Relaxed structures: YZn

The crystal structure of YZn was changed from CsCl type to Fm-3m or CuPt type. The composition was held, and the atoms and the lattice relaxed within each structure's symmetry.

YZn (Fm-3m), unstable to distortion according to a learned potential, relaxed in PBEsol (VASP):
{"group": "Fm-3m", "cell": {"a": 5.828}, "sites": [["Y", "4a", 0, 0, 0], ["Zn", "4b", 0, 0, 0.5]]}

YZn (Fm-3m), unstable to distortion according to a learned potential, relaxed in LDA (GPAW):
{"group": "Fm-3m", "cell": {"a": 5.747}, "sites": [["Y", "4a", 0, 0, 0], ["Zn", "4b", 0, 0, 0.5]]}

YZn (R-3m), unstable to distortion according to a learned potential, relaxed in PBEsol (VASP):
{"group": "R-3m", "cell": {"a": 3.597, "c": 12.909}, "sites": [["Y", "3a", 0, 0, 0], ["Zn", "3b", 0, 0, 0.5]]}

YZn (R-3m), unstable to distortion according to a learned potential, relaxed in LDA (GPAW):
{"group": "R-3m", "cell": {"a": 3.56, "c": 12.628}, "sites": [["Y", "3a", 0, 0, 0], ["Zn", "3b", 0, 0, 0.5]]}

YZn (R-3m), unstable to distortion according to a learned potential, relaxed in r2SCAN (GPAW):
{"group": "R-3m", "cell": {"a": 3.714, "c": 12.63}, "sites": [["Y", "3a", 0, 0, 0], ["Zn", "3b", 0, 0, 0.5]]}
